Magnetic moments of RbKV2F8 (Pmmn)

The starting structure is that of RbFeF4 (P21212), with Fe replaced by V, and the Rb on one of its sites replaced by K.

Method
VASP relaxed the atoms and the lattice in PBE+U, with PBE PAW potentials (F, K_sv, V_pv, Rb_sv), a 520 eV cutoff, Gaussian smearing of 0.05 eV, U = 3.25 eV on V d and 3×3×4 k-points along the computed cell's own vectors. r2SCAN was run once at that geometry, with no U, from the same starting spins. The spins are collinear and spin–orbit coupling is left out, so no moment has an orbital part. An atom's moment is the part within a sphere round it, so the atoms' moments needn't add up to the cell's. In a test, such moments on V to Ni lay typically 0.2 to 0.4 μB from measured ordered moments. In a test, a search of spin orders like the one below ended with antiparallel spins for three in four known antiferromagnets, and with parallel ones for seven in eight ferromagnets.

Computing times, on virtual CPUs of a shared server
Method | k-points | Work | Runs | Total CPU time
PBE+U (VASP) | 3×3×4 | 1 cell of 24 atoms, relaxed | 6 | 6.5 h
r2SCAN (VASP) | 3×3×4 | 1 cell of 24 atoms, fixed geometry | 1 | 1.7 h
A total includes any relaxation, mostly from another method's geometry, and further runs for band edges, spin states, other properties or references, whose cells and meshes can differ.

The relaxed crystal lies within 0.1 Å of the higher symmetry P4/nmm. In a test of crystals so near a higher symmetry, about one in twenty had stopped over 1 meV per atom short of its minimum. The PBE+U formation energy is against the pure elements, each relaxed by the same method but with no U on V. It includes the fitted corrections of Wang et al. (2021) that the Materials Project uses: −0.462 eV for each F and −1.700 eV for each V. In a test on known compounds, such values lay typically 0.05 eV per atom from measured enthalpies, and over 0.18 in one case of ten. It doesn't show whether the crystal is stable against other compounds.

Results
Property | Method and value
Net spin moment of the 24-atom cell | PBE+U gives 0.00 μB, r2SCAN gives 0.00 μB
Formation energy | PBE+U gives −3.226 eV/atom
Volume | PBE+U gives 15.79 Å³ per atom

In PBE+U the state given has antiparallel spins that cancel, and a gap at the computed k-points. Its spins started with sizes of 3 μB on V. The crystal was first relaxed from a start with parallel spins, and two other patterns of signs were then tried at that geometry. The lower lay 7 meV per atom of V below the first state, so it was relaxed in its turn and is the one given. The first had parallel spins, with a net moment of 8.00 μB for this cell. So small a difference leaves the true order open. The relaxation kept the symmetry of the atoms and their starting spins. Any distortions of under 0.02 Å were then averaged out. The crystal started in the space group P21212 and ended in Pmmn. That change may belong to this one state at 0 K, and need not be seen in a sample.

Structure
The crystal is orthorhombic (Pmmn). Its 24-atom cell in JSON:
{"lattice_angstrom": [[7.8091, 0.0, 0.0], [0.0, 7.8063, 0.0], [0.0, 0.0, 6.216]], "species": ["F", "F", "F", "F", "F", "F", "F", "F", "F", "F", "F", "F", "F", "F", "F", "F", "K", "K", "V", "V", "V", "V", "Rb", "Rb"], "fractional": [[0.5, 0.2627, 0.0847], [0.7512, 0.0, 0.0871], [0.0, 0.2373, 0.9153], [0.6969, 0.8023, 0.7076], [0.2488, 0.0, 0.0871], [0.8031, 0.6977, 0.2924], [0.3031, 0.1977, 0.7076], [0.7488, 0.5, 0.9129], [0.3031, 0.8023, 0.7076], [0.0, 0.7627, 0.9153], [0.1969, 0.3023, 0.2924], [0.5, 0.7373, 0.0847], [0.1969, 0.6977, 0.2924], [0.2512, 0.5, 0.9129], [0.6969, 0.1977, 0.7076], [0.8031, 0.3023, 0.2924], [0.5, 0.0, 0.4598], [0.0, 0.5, 0.5402], [0.75, 0.75, 0.0], [0.25, 0.25, 0.0], [0.75, 0.25, 0.0], [0.25, 0.75, 0.0], [0.0, 0.0, 0.5001], [0.5, 0.5, 0.4999]]}

Spin moments in μB, in the same order of atoms:
PBE+U: 0.00 0.00 0.00 0.00 0.00 0.00 0.00 0.00 0.00 0.00 0.00 0.00 0.00 0.00 0.00 0.00 0.00 0.00 1.89 1.89 −1.89 −1.89 0.00 0.00
r2SCAN: 0.00 0.00 0.00 0.00 0.00 0.00 0.00 0.00 0.00 0.00 0.00 0.00 0.00 0.00 0.00 0.00 0.00 0.00 1.85 1.85 −1.85 −1.85 0.00 0.00